YHBrI (P-3m1)

The starting structure is a calculated one from the Open Quantum Materials Database.

How was it computed?
Structure relaxed by HSE06+D3 in the program VASP. Also run on that structure: the hybrid HISS+SOC (our DFT code). Relaxed separately: r2SCAN+D3(BJ) (our DFT code).

Computing times, on virtual CPUs of a shared AMD EPYC server
Method | k-points | One run
HSE06+D3 (VASP) | 4×4×1 | not given
r2SCAN+D3(BJ) (our DFT code) | 8×8×2 | 28 s on 1 CPU
MS0 (VASP) | 8×8×2 | not given
r2SCAN+rVV10 (our DFT code) | 8×8×2 | 21 s on 1 CPU
HISS+SOC (our DFT code) | 4×4×1 | 2.2 min on 2 CPUs
One run is the wall time to compute the 8-atom cell from scratch, at fixed geometry with those k-points, plus any analysis of its bands, orbitals and charges, which differs between methods. Semilocal runs correct the energies, forces and stresses of HSE06+D3 (VASP) and HISS+SOC (our DFT code) for a coarse k-mesh, and a single run's time leaves them out.

The formation energy's elemental references include the Br2 molecule and the I2 molecule. HSE06+D3 (VASP): In tests on layered crystals, this functional mostly had a layer's own lattice within 1%, but put the layers 2 to 3% too far apart. HISS is a doubly range-separated hybrid on PBE, with exact exchange only at middle range. The HSE06+D3 k-mesh is coarse, which can put its gap about 0.05 eV off.

Where are the atoms?
data_YHBrI
_symmetry_space_group_name_H-M 'P-3m1'
_symmetry_Int_Tables_number 164
_cell_length_a 3.899
_cell_length_b 3.899
_cell_length_c 15.065
_cell_angle_alpha 90
_cell_angle_beta 90
_cell_angle_gamma 120
loop_
_atom_site_label
_atom_site_fract_x
_atom_site_fract_y
_atom_site_fract_z
H1 0.3333 0.6667 0.2371
Br1 0.6667 0.3333 0.1111
Y1 0 0 0.2345
I1 0.6667 0.3333 0.3761

What does the calculation predict?
Band gap (eV): HSE06+D3 gives 4.09, r2SCAN+D3(BJ) gives 3.52, HISS+SOC gives 4.21
Formation energy (eV/atom): r2SCAN+D3(BJ) gives −1.747
Volume per atom (Å³): HSE06+D3 gives 24.79, r2SCAN+D3(BJ) gives 24.37
Harmonic-mean electron mass (m_e): HSE06+D3 gives 0.841, r2SCAN+D3(BJ) gives 0.952, HISS+SOC gives 0.825
Harmonic-mean hole mass (m_e): HSE06+D3 gives 0.95, r2SCAN+D3(BJ) gives 1.05, HISS+SOC gives 1.09

In HSE06+D3 the gap is indirect.

What is known of its stability?
At 0 K, rVV10 in our DFT code finds no imaginary vibration at the zone centre.